Magnetic moments of NaCrS2O8 (C2/m)

The starting structure is Materials Project mp-1210195.

VASP relaxed the atoms and the lattice in PBE+U, with PBE PAW potentials (O, Na_pv, S, Cr_pv), a 520 eV cutoff, Gaussian smearing of 0.05 eV, U = 3.7 eV on Cr d and 5×5×3 k-points along the computed cell's own vectors. r2SCAN was run once at that geometry, with no U, from the same starting spins. Its potential for Cr has the 3p shell in the core. The spins are collinear and spin–orbit coupling is left out, so no moment has an orbital part. An atom's moment is the part within a sphere round it, so the atoms' moments needn't add up to the cell's. In a test, such moments on V to Ni lay typically 0.2 to 0.4 μB from measured ordered moments. In a test, a search of spin orders like the one below ended with antiparallel spins for three in four known antiferromagnets, and with parallel ones for seven in eight ferromagnets.

Computing times, on virtual CPUs of a shared Intel Xeon server
Method | k-points | Work | Runs | Total CPU time
PBE+U (VASP) | 5×5×3 | 1 cell of 12 atoms, relaxed | 6 | 1.8 h
r2SCAN (VASP) | 5×5×3 | 1 cell of 12 atoms, fixed geometry | 1 | 7.7 min
A total includes any relaxation, mostly from another method's geometry, and further runs for band edges, spin states, other properties or references, whose cells and meshes can differ.

The PBE+U formation energy is against the pure elements, each relaxed by the same method but with no U on Cr. It includes the fitted corrections of Wang et al. (2021) that the Materials Project uses: −0.687 eV for each O and −1.999 eV for each Cr. In a test on known compounds, such values lay typically 0.05 eV per atom from measured enthalpies, and over 0.18 in one case of ten. It doesn't show whether the crystal is stable against other compounds.

The crystal is monoclinic, C2/m (No. 12), with a = 8.140 Å, b = 5.200 Å, c = 7.281 Å, β = 90.6°. These and the sites are of the conventional cell, and the computed one has 12 atoms.

Element | Site | Position | Spin moment in PBE+U (μB) | Spin moment in r2SCAN (μB)
O | 4i | 0.2788, 0, 0.3953 | 0.00 | 0.00
O | 8j | 0.4643, 0.2345, 0.2001 | −0.01 | 0.00
O | 4i | 0.2393, 0, 0.0576 | 0.00 | 0.01
Na | 2c | 0, 0, 1/2 | 0.00 | 0.00
S | 4i | 0.3554, 0, 0.2166 | 0.01 | 0.01
Cr | 2a | 0, 0, 0 | 2.92 | 2.87

Net spin moment of the 12-atom cell: PBE+U gives 3.00 μB, r2SCAN gives 3.00 μB
Formation energy: PBE+U gives −2.090 eV/atom
Volume: PBE+U gives 12.84 Å³ per atom

In PBE+U the state given has parallel spins, and a gap at the computed k-points. Its spins started with sizes of 4 μB on Cr. The crystal was first relaxed from a start with parallel spins, and two other patterns of signs were then tried at that geometry. The first state is the one given. The nearest other had antiparallel spins that cancel, and lay within 1 meV per atom of Cr of it, above or below. So small a difference leaves the true order open. The relaxation kept the symmetry of the atoms and their starting spins. Any distortions of under 0.02 Å were then averaged out.